Magnetic moments of Nb3Co2Ga (Fd-3m)

The starting structure is that of Nb3Ni2Si (Fd-3m), with Ni replaced by Co, and Si replaced by Ga.

VASP relaxed the atoms and the lattice in PBE, with PBE PAW potentials (Co, Ga_d, Nb_pv), a 520 eV cutoff, Gaussian smearing of 0.1 eV and 4×4×4 k-points along the computed cell's own vectors. The spins are collinear and spin–orbit coupling is left out, so no moment has an orbital part. An atom's moment is the part within a sphere round it, so the atoms' moments needn't add up to the cell's.

Computing times, on virtual CPUs of a shared Intel Xeon server
Method | k-points | Work | Runs | Total CPU time
PBE (VASP) | 4×4×4 | 1 cell of 24 atoms, relaxed | 5 | 3.1 h
A total includes any relaxation, mostly from another method's geometry, and further runs for band edges, spin states, other properties or references, whose cells and meshes can differ.

The PBE formation energy is against the pure elements, each relaxed by the same method, and has no fitted corrections. In a test on known compounds, such values lay typically 0.05 eV per atom from measured enthalpies, and over 0.18 in one case of ten. It doesn't show whether the crystal is stable against other compounds.

Property | Method and value
Net spin moment of the 24-atom cell | PBE gives 0.00 μB
Formation energy | PBE gives −0.185 eV/atom
Volume | PBE gives 14.99 Å³ per atom

In PBE the state given has no atom with a moment of 0.1 μB or more, and no gap or one of under 0.1 eV. Its spins started with sizes of 2.5 μB on Co. The crystal was first relaxed from a start with parallel spins, and two other patterns of signs were then tried at that geometry. Both ended with much the same moments as the first. An order that wasn't tried may lie lower. The relaxation kept the symmetry of the atoms and their starting spins. Any distortions of under 0.02 Å were then averaged out.

The crystal is cubic (Fd-3m). Its 24-atom cell in extended XYZ format, in Å:
24
Lattice="0 5.6455 5.6455 5.6455 0 5.6455 5.6455 5.6455 0" pbc="T T T"
Co 9.426 9.426 9.426
Co 4.688 6.603 6.603
Co 6.603 4.688 6.603
Co 6.603 6.603 4.688
Co 7.511 9.426 7.511
Co 7.511 7.511 9.426
Co 9.426 7.511 7.511
Co 4.688 4.688 4.688
Ga 7.057 7.057 7.057
Ga 7.057 4.234 4.234
Ga 4.234 7.057 4.234
Ga 4.234 4.234 7.057
Nb 5.645 2.236 5.645
Nb 0.587 2.823 2.823
Nb 5.059 2.823 2.823
Nb 2.823 5.059 2.823
Nb 2.823 2.823 0.587
Nb 2.823 2.823 5.059
Nb 5.645 5.645 2.236
Nb 2.236 5.645 5.645
Nb 9.055 5.645 5.645
Nb 5.645 5.645 9.055
Nb 2.823 0.587 2.823
Nb 5.645 9.055 5.645

Spin moments in μB, in the same order of atoms:
PBE: 0.00 0.00 0.00 0.00 0.00 0.00 0.00 0.00 0.00 0.00 0.00 0.00 0.00 0.00 0.00 0.00 0.00 0.00 0.00 0.00 0.00 0.00 0.00 0.00